Relaxed structures: Na2TaNbO6

Biaxial strain was applied to Na2TaNbO6 in the (0001) plane. Positive strain is tensile. The atoms and the rest of the lattice relaxed, so that the only stress is the imposed one.

Na2TaNbO6 (R3), -1% biaxial strain in the (0001) plane, relaxed in PBEsol (VASP):
{"group": "R3", "cell": {"a": 5.437, "c": 13.756}, "sites": [["Na", "3a", 0, 0, 0.2581], ["Na", "3a", 0, 0, 0.7577], ["Nb", "3a", 0, 0, 0.4986], ["O", "9b", 0.1005, 0.3379, 0.0719], ["O", "9b", 0.1012, 0.7641, 0.5717], ["Ta", "3a", 0, 0, 0.9984]]}

Na2TaNbO6 (R3), +1% biaxial strain in the (0001) plane, relaxed in PBEsol (VASP):
{"group": "R3", "cell": {"a": 5.547, "c": 13.563}, "sites": [["Na", "3a", 0, 0, 0.255], ["Na", "3a", 0, 0, 0.7544], ["Nb", "3a", 0, 0, 0.499], ["O", "9b", 0.1093, 0.3362, 0.0728], ["O", "9b", 0.11, 0.7744, 0.5727], ["Ta", "3a", 0, 0, 0.9987]]}

Na2TaNbO6 (R3), +2% biaxial strain in the (0001) plane, relaxed in PBEsol (VASP) (doubtful):
{"group": "R3", "cell": {"a": 5.602, "c": 13.483}, "sites": [["Na", "3a", 0, 0, 0.2543], ["Na", "3a", 0, 0, 0.7535], ["Nb", "3a", 0, 0, 0.4993], ["O", "9b", 0.1151, 0.3355, 0.073], ["O", "9b", 0.1158, 0.7809, 0.5729], ["Ta", "3a", 0, 0, 0.999]]}

Na2TaNbO6 (R3), +2% biaxial strain in the (0001) plane, other dimensions held, relaxed in PBEsol (VASP):
{"group": "R3", "cell": {"a": 5.602, "c": 13.653}, "sites": [["Na", "3a", 0, 0, 0.2564], ["Na", "3a", 0, 0, 0.7555], ["Nb", "3a", 0, 0, 0.4998], ["O", "9b", 0.118, 0.3357, 0.0721], ["O", "9b", 0.1188, 0.7838, 0.572], ["Ta", "3a", 0, 0, 0.9995]]}
